Relaxed structures: CoGa

In CoGa, every Co atom was replaced by Ni, Ru or Ir. Each began in the structure of CoGa, and the atoms and the lattice relaxed within its symmetry.

IrGa (Pm-3m), held on the lattice of CoGa, relaxed in PBE (GPAW):
{"group": "Pm-3m", "cell": {"a": 2.891}, "sites": [["Ga", "1b", 0.5, 0.5, 0.5], ["Ir", "1a", 0, 0, 0]]}
